Relaxed structures: MgZnSe2

In MgZnSe2, every Mg atom was replaced by Cd or Hg. Each began in the structure of MgZnSe2, and the atoms and the lattice relaxed within its symmetry.

MgZnSe2 (R3m), relaxed in optB88-vdW (CP2K):
{"group": "R3m", "cell": {"a": 4.156, "c": 20.408}, "sites": [["Mg", "3a", 0, 0, 0.5002], ["Se", "3a", 0, 0, 0.1222], ["Se", "3a", 0, 0, 0.6277], ["Zn", "3a", 0, 0, 0.9999]]}

CdZnSe2 (R3m), relaxed in optB88-vdW (CP2K):
{"group": "R3m", "cell": {"a": 4.22, "c": 20.856}, "sites": [["Cd", "3a", 0, 0, 0.5018], ["Se", "3a", 0, 0, 0.1186], ["Se", "3a", 0, 0, 0.6303], ["Zn", "3a", 0, 0, 0.9993]]}

HgZnSe2 (R3m), relaxed in optB88-vdW (CP2K):
{"group": "R3m", "cell": {"a": 4.242, "c": 21.029}, "sites": [["Hg", "3a", 0, 0, 0.4968], ["Se", "3a", 0, 0, 0.3688], ["Se", "3a", 0, 0, 0.8831], ["Zn", "3a", 0, 0, 0.0013]]}

CdZnSe2 (R3m), held on the lattice of MgZnSe2, relaxed in PBEsol (VASP):
{"group": "R3m", "cell": {"a": 4.084, "c": 20.135}, "sites": [["Cd", "3a", 0, 0, 0.4978], ["Se", "3a", 0, 0, 0.3693], ["Se", "3a", 0, 0, 0.8818], ["Zn", "3a", 0, 0, 0.0011]]}

CdZnSe2 (R3m), held on the lattice of MgZnSe2, relaxed in PBE (GPAW):
{"group": "R3m", "cell": {"a": 4.141, "c": 20.356}, "sites": [["Cd", "3a", 0, 0, 0.5018], ["Se", "3a", 0, 0, 0.1187], ["Se", "3a", 0, 0, 0.6305], ["Zn", "3a", 0, 0, 0.999]]}

CdZnSe2 (R3m), held on the lattice of MgZnSe2, relaxed in optB88-vdW (CP2K):
{"group": "R3m", "cell": {"a": 4.156, "c": 20.416}, "sites": [["Cd", "3a", 0, 0, 0.498], ["Se", "3a", 0, 0, 0.3693], ["Se", "3a", 0, 0, 0.8816], ["Zn", "3a", 0, 0, 0.0011]]}
